Orthorhombic SrAgPO4 from first principles

SrAgPO4 was built from CaAgPO4 (Cmcm; itself made from CaAgAsO4 by substitution) by replacing Ca by Sr.

Structure relaxed by PBEsol in the program VASP. Also run on that structure: the hybrid HSE06@PBE (GPAW). Relaxed separately: the machine-learned potential MACE-MPA-0+D3(BJ).

Computing times, on virtual CPUs of a shared server
Method | k-points | One run
PBEsol (VASP) | 5×5×4 | not given
HSE06@PBE (GPAW) | 3×3×2 | 3.2 min on 4 CPUs
MACE-MPA-0+D3(BJ) | n/a | under 1 s on 1 CPU
One run is the wall time to compute the 14-atom cell from scratch, at fixed geometry with those k-points, plus any analysis of its bands, orbitals and charges, which differs between methods.

The formation energy's elemental references include orthorhombic P. In PBEsol, the valence edge lies off the points of symmetry and was only roughly located, which at times puts the hole mass 10% or more off.

Band gap (eV): PBEsol gives 1.88, HSE06@PBE gives 3.70
Formation energy (eV/atom): PBEsol gives −2.230, MACE-MPA-0+D3(BJ) gives −2.369
Volume per atom (Å³): PBEsol gives 13.90, MACE-MPA-0+D3(BJ) gives 14.25
Bulk modulus (GPa): MACE-MPA-0+D3(BJ) gives 85
Harmonic-mean electron mass (m_e): PBEsol gives 0.416
Harmonic-mean hole mass (m_e): PBEsol gives 1.46

In PBEsol the gap is indirect; the valence edge is mainly Ag d and O p; the conduction edge is mainly Ag s and O s.

At 0 K, MACE-MPA-0+D3(BJ) finds it unstable, with imaginary vibration in a supercell of 56 atoms (down to 33i cm⁻¹).

Orthorhombic, Cmcm (No. 63), with a = 5.906 Å, b = 9.409 Å, c = 7.002 Å
O 8f (0, 0.743, 0.070), 8g (0.287, 0.049, 1/4)
P 4c (0, 0.648, 1/4)
Sr 4a (0, 0, 0)
Ag 4c (0, 0.315, 1/4)

Sr has 6 O at 2.47 to 2.48 Å; Ag has 4 O at 2.30 to 2.54 Å; P has 4 O at 1.55 to 1.56 Å.